Relaxed structures: YbCd

In YbCd, one Cd atom in 16 was replaced by Sn or Pb. All runs used one cell of 32 atoms, in which the atoms and the lattice relaxed.

YbCd (Pm-3m), relaxed in r2SCAN:
{"group": "Pm-3m", "cell": {"a": 3.743}, "sites": [["Cd", "1b", 0.5, 0.5, 0.5], ["Yb", "1a", 0, 0, 0]]}

YbCd (Pm-3m), relaxed in PBEsol:
{"group": "Pm-3m", "cell": {"a": 3.699}, "sites": [["Cd", "1b", 0.5, 0.5, 0.5], ["Yb", "1a", 0, 0, 0]]}

YbCd (Pm-3m), relaxed in r2SCAN+rVV10:
{"group": "Pm-3m", "cell": {"a": 3.712}, "sites": [["Cd", "1b", 0.5, 0.5, 0.5], ["Yb", "1a", 0, 0, 0]]}

Sn substituting for Cd in YbCd (Pm-3m), 1 in 16, relaxed in r2SCAN:
{"group": "Fm-3m", "cell": {"a": 14.979}, "sites": [["Cd", "4b", 0, 0, 0.5], ["Cd", "8c", 0.25, 0.25, 0.25], ["Cd", "24d", 0, 0.25, 0.25], ["Cd", "24e", 0, 0, 0.2529], ["Sn", "4a", 0, 0, 0], ["Yb", "32f", 0.1247, 0.1247, 0.1247], ["Yb", "32f", 0.1253, 0.1253, 0.3747]]}

Sn substituting for Cd in YbCd (Pm-3m), 1 in 16, relaxed in PBEsol:
{"group": "Fm-3m", "cell": {"a": 14.8}, "sites": [["Cd", "4b", 0, 0, 0.5], ["Cd", "8c", 0.25, 0.25, 0.25], ["Cd", "24d", 0, 0.25, 0.25], ["Cd", "24e", 0, 0, 0.2516], ["Sn", "4a", 0, 0, 0], ["Yb", "32f", 0.1249, 0.1249, 0.1249], ["Yb", "32f", 0.1252, 0.1252, 0.3748]]}

Sn substituting for Cd in YbCd (Pm-3m), 1 in 16, relaxed in r2SCAN+rVV10:
{"group": "Fm-3m", "cell": {"a": 14.855}, "sites": [["Cd", "4b", 0, 0, 0.5], ["Cd", "8c", 0.25, 0.25, 0.25], ["Cd", "24d", 0, 0.25, 0.25], ["Cd", "24e", 0, 0, 0.2527], ["Sn", "4a", 0, 0, 0], ["Yb", "32f", 0.1248, 0.1248, 0.1248], ["Yb", "32f", 0.1253, 0.1253, 0.3747]]}

Pb substituting for Cd in YbCd (Pm-3m), 1 in 16, relaxed in r2SCAN:
{"group": "Fm-3m", "cell": {"a": 14.999}, "sites": [["Cd", "4b", 0, 0, 0.5], ["Cd", "8c", 0.25, 0.25, 0.25], ["Cd", "24d", 0, 0.25, 0.25], ["Cd", "24e", 0, 0, 0.2528], ["Pb", "4a", 0, 0, 0], ["Yb", "32f", 0.1252, 0.1252, 0.3748], ["Yb", "32f", 0.1255, 0.1255, 0.1255]]}

Pb substituting for Cd in YbCd (Pm-3m), 1 in 16, relaxed in PBEsol:
{"group": "Fm-3m", "cell": {"a": 14.822}, "sites": [["Cd", "4b", 0, 0, 0.5], ["Cd", "8c", 0.25, 0.25, 0.25], ["Cd", "24d", 0, 0.25, 0.25], ["Cd", "24e", 0, 0, 0.2515], ["Pb", "4a", 0, 0, 0], ["Yb", "32f", 0.1251, 0.1251, 0.3749], ["Yb", "32f", 0.1258, 0.1258, 0.1258]]}

Pb substituting for Cd in YbCd (Pm-3m), 1 in 16, relaxed in r2SCAN+rVV10:
{"group": "Fm-3m", "cell": {"a": 14.874}, "sites": [["Cd", "4b", 0, 0, 0.5], ["Cd", "8c", 0.25, 0.25, 0.25], ["Cd", "24d", 0, 0.25, 0.25], ["Cd", "24e", 0, 0, 0.2526], ["Pb", "4a", 0, 0, 0], ["Yb", "32f", 0.1252, 0.1252, 0.3748], ["Yb", "32f", 0.1256, 0.1256, 0.1256]]}
